Relaxed structures: Pt4Ni3

One point defect at a time was put into Pt4Ni3: Pt vacancy (site 1 of 2); Ni-on-Pt antisite (site 1 of 2). The perfect cell has 28 atoms. Its lattice was held, and the atoms relaxed.

Pt4Ni3 (R3), spin-polarized, relaxed in PBEsol:
{"group": "R3", "cell": {"a": 7.028, "c": 6.501}, "sites": [["Ni", "9b", 0.1431, 0.4303, 0.6666], ["Pt", "3a", 0, 0, 0.6806], ["Pt", "9b", 0.0482, 0.809, 0.3283]]}

A neutral Pt vacancy (site 1 of 2) in Pt4Ni3 (R3), 28-atom cell, spin-polarized, relaxed in PBEsol:
{"group": "R3", "cell": {"a": 7.028, "c": 26.005}, "sites": [["Ni", "9b", 0.0446, 0.2311, 0.0017], ["Ni", "9b", 0.0457, 0.236, 0.4989], ["Ni", "9b", 0.0477, 0.2359, 0.2496], ["Ni", "9b", 0.0496, 0.2423, 0.7503], ["Pt", "3a", 0, 0, 0.3305], ["Pt", "3a", 0, 0, 0.5798], ["Pt", "3a", 0, 0, 0.8298], ["Pt", "9b", 0.1404, 0.7129, 0.3355], ["Pt", "9b", 0.1414, 0.7255, 0.0842], ["Pt", "9b", 0.1421, 0.7145, 0.5849], ["Pt", "9b", 0.1459, 0.716, 0.8331]]}

A neutral Pt vacancy (site 1 of 2) in Pt4Ni3 (R3), 28-atom cell, spin-polarized, relaxed in r2SCAN (doubtful):
{"group": "R3", "cell": {"a": 7.075, "c": 26.323}, "sites": [["Ni", "9b", 0.1384, 0.424, 0.9161], ["Ni", "9b", 0.1418, 0.4316, 0.1673], ["Ni", "9b", 0.1486, 0.4335, 0.4169], ["Ni", "9b", 0.1503, 0.4356, 0.6651], ["Pt", "3a", 0, 0, 0.1708], ["Pt", "3a", 0, 0, 0.4201], ["Pt", "3a", 0, 0, 0.6699], ["Pt", "9b", 0.0386, 0.8013, 0.3306], ["Pt", "9b", 0.0517, 0.8118, 0.0824], ["Pt", "9b", 0.0521, 0.8142, 0.834], ["Pt", "9b", 0.0581, 0.8089, 0.5824]]}

A neutral Ni-on-Pt antisite (site 1 of 2) in Pt4Ni3 (R3), 28-atom cell, spin-polarized, relaxed in PBEsol:
{"group": "R3", "cell": {"a": 7.028, "c": 26.005}, "sites": [["Ni", "3a", 0, 0, 0.0821], ["Ni", "9b", 0.0439, 0.2302, 0.0016], ["Ni", "9b", 0.0465, 0.2361, 0.2497], ["Ni", "9b", 0.047, 0.2362, 0.4993], ["Ni", "9b", 0.048, 0.2393, 0.75], ["Pt", "3a", 0, 0, 0.3301], ["Pt", "3a", 0, 0, 0.5796], ["Pt", "3a", 0, 0, 0.8298], ["Pt", "9b", 0.1418, 0.7141, 0.5847], ["Pt", "9b", 0.1425, 0.7153, 0.3348], ["Pt", "9b", 0.1429, 0.7231, 0.084], ["Pt", "9b", 0.1443, 0.7158, 0.8336]]}

A neutral Ni-on-Pt antisite (site 1 of 2) in Pt4Ni3 (R3), 28-atom cell, spin-polarized, relaxed in r2SCAN:
{"group": "R3", "cell": {"a": 7.075, "c": 26.323}, "sites": [["Ni", "3a", 0, 0, 0.918], ["Ni", "9b", 0.1394, 0.4265, 0.9163], ["Ni", "9b", 0.1461, 0.4307, 0.4167], ["Ni", "9b", 0.1464, 0.4324, 0.1674], ["Ni", "9b", 0.1466, 0.4361, 0.6652], ["Pt", "3a", 0, 0, 0.1707], ["Pt", "3a", 0, 0, 0.4206], ["Pt", "3a", 0, 0, 0.6693], ["Pt", "9b", 0.043, 0.8049, 0.0819], ["Pt", "9b", 0.0454, 0.807, 0.3316], ["Pt", "9b", 0.0525, 0.8133, 0.8335], ["Pt", "9b", 0.058, 0.8093, 0.583]]}
